Relaxed structures: Ga5P2AsSb2

Biaxial strain was applied to Ga5P2AsSb2 in the (001) plane. Positive strain is tensile. Indices refer to the conventional cell of the ordered crystal (I-4m2). The atoms and the rest of the lattice relaxed, so that the only stress is the imposed one.

Ga5P2AsSb2 (I-4m2), -1% biaxial strain in the (001) plane, relaxed in r2SCAN (VASP):
{"group": "I-4m2", "cell": {"a": 4.038, "c": 29.061}, "sites": [["As", "2c", 0, 0.5, 0.25], ["Ga", "2b", 0, 0, 0.5], ["Ga", "4e", 0, 0, 0.1115], ["Ga", "4e", 0, 0, 0.2982], ["P", "4f", 0, 0.5, 0.6566], ["Sb", "4f", 0, 0.5, 0.0556]]}

Ga5P2AsSb2 (I-4m2), -1% biaxial strain in the (001) plane, relaxed in PBEsol (VASP):
{"group": "I-4m2", "cell": {"a": 4.028, "c": 28.984}, "sites": [["As", "2c", 0, 0.5, 0.25], ["Ga", "2b", 0, 0, 0.5], ["Ga", "4e", 0, 0, 0.1116], ["Ga", "4e", 0, 0, 0.2984], ["P", "4f", 0, 0.5, 0.6566], ["Sb", "4f", 0, 0.5, 0.0556]]}

Ga5P2AsSb2 (I-4m2), -2% biaxial strain in the (001) plane, relaxed in r2SCAN (VASP):
{"group": "I-4m2", "cell": {"a": 3.997, "c": 29.306}, "sites": [["As", "2c", 0, 0.5, 0.25], ["Ga", "2b", 0, 0, 0.5], ["Ga", "4e", 0, 0, 0.1115], ["Ga", "4e", 0, 0, 0.2983], ["P", "4f", 0, 0.5, 0.6566], ["Sb", "4f", 0, 0.5, 0.0555]]}

Ga5P2AsSb2 (I-4m2), -2% biaxial strain in the (001) plane, relaxed in PBEsol (VASP):
{"group": "I-4m2", "cell": {"a": 3.987, "c": 29.241}, "sites": [["As", "2c", 0, 0.5, 0.25], ["Ga", "2b", 0, 0, 0.5], ["Ga", "4e", 0, 0, 0.1116], ["Ga", "4e", 0, 0, 0.2984], ["P", "4f", 0, 0.5, 0.6565], ["Sb", "4f", 0, 0.5, 0.0555]]}

Ga5P2AsSb2 (I-4m2), -3% biaxial strain in the (001) plane, relaxed in r2SCAN (VASP):
{"group": "I-4m2", "cell": {"a": 3.956, "c": 29.549}, "sites": [["As", "2c", 0, 0.5, 0.25], ["Ga", "2b", 0, 0, 0.5], ["Ga", "4e", 0, 0, 0.1114], ["Ga", "4e", 0, 0, 0.2983], ["P", "4f", 0, 0.5, 0.6565], ["Sb", "4f", 0, 0.5, 0.0555]]}

Ga5P2AsSb2 (I-4m2), -3% biaxial strain in the (001) plane, relaxed in PBEsol (VASP):
{"group": "I-4m2", "cell": {"a": 3.946, "c": 29.496}, "sites": [["As", "2c", 0, 0.5, 0.25], ["Ga", "2b", 0, 0, 0.5], ["Ga", "4e", 0, 0, 0.1115], ["Ga", "4e", 0, 0, 0.2985], ["P", "4f", 0, 0.5, 0.6564], ["Sb", "4f", 0, 0.5, 0.0555]]}

Ga5P2AsSb2 (I-4m2), -3% biaxial strain in the (001) plane, other dimensions held, relaxed in r2SCAN (VASP):
{"group": "I-4m2", "cell": {"a": 3.956, "c": 28.816}, "sites": [["As", "2c", 0, 0.5, 0.25], ["Ga", "2b", 0, 0, 0.5], ["Ga", "4e", 0, 0, 0.1117], ["Ga", "4e", 0, 0, 0.2984], ["P", "4f", 0, 0.5, 0.6566], ["Sb", "4f", 0, 0.5, 0.0556]]}

Ga5P2AsSb2 (I-4m2), -3% biaxial strain in the (001) plane, other dimensions held, relaxed in PBEsol (VASP):
{"group": "I-4m2", "cell": {"a": 3.946, "c": 28.721}, "sites": [["As", "2c", 0, 0.5, 0.25], ["Ga", "2b", 0, 0, 0.5], ["Ga", "4e", 0, 0, 0.1118], ["Ga", "4e", 0, 0, 0.2984], ["P", "4f", 0, 0.5, 0.6566], ["Sb", "4f", 0, 0.5, 0.0556]]}
